Relaxed structures: LiOsO3

Biaxial strain was applied to LiOsO3 in the (10-10) plane. Positive strain is tensile. Indices refer to the conventional cell of the ordered crystal (R-3c). The atoms and the rest of the lattice relaxed, so that the only stress is the imposed one.

LiOsO3 (R-3c), -1.5% biaxial strain in the (10-10) plane, relaxed in PBEsol (Quantum ESPRESSO):
{"group": "C2/c", "cell": {"a": 8.951, "b": 5.019, "c": 5.245, "beta": 125.47}, "sites": [["Li", "4e", 0, 0.2438, 0.75], ["O", "4e", 0, 0.381, 0.25], ["O", "8f", 0.1849, 0.065, 0.7455], ["Os", "4d", 0.25, 0.25, 0.5]]}

LiOsO3 (R-3c), +1.5% biaxial strain in the (10-10) plane, relaxed in PBEsol (Quantum ESPRESSO):
{"group": "C2/c", "cell": {"a": 8.708, "b": 5.172, "c": 5.243, "beta": 122.9}, "sites": [["Li", "4e", 0, 0.2547, 0.75], ["O", "4e", 0, 0.3727, 0.25], ["O", "8f", 0.1882, 0.0608, 0.753], ["Os", "4d", 0.25, 0.25, 0.5]]}

LiOsO3 (R-3c), +3% biaxial strain in the (10-10) plane, relaxed in PBEsol (Quantum ESPRESSO):
{"group": "C2/c", "cell": {"a": 8.596, "b": 5.249, "c": 5.249, "beta": 121.69}, "sites": [["Li", "4e", 0, 0.2589, 0.75], ["O", "4e", 0, 0.3686, 0.25], ["O", "8f", 0.1898, 0.0587, 0.7561], ["Os", "4d", 0.25, 0.25, 0.5]]}

LiOsO3 (R-3c), +3% biaxial strain in the (10-10) plane, other dimensions held, relaxed in PBEsol (Quantum ESPRESSO):
{"group": "C2/c", "cell": {"a": 8.826, "b": 5.249, "c": 5.349, "beta": 123.37}, "sites": [["Li", "4e", 0, 0.2517, 0.75], ["O", "4e", 0, 0.3679, 0.25], ["O", "8f", 0.191, 0.0563, 0.7503], ["Os", "4d", 0.25, 0.25, 0.5]]}
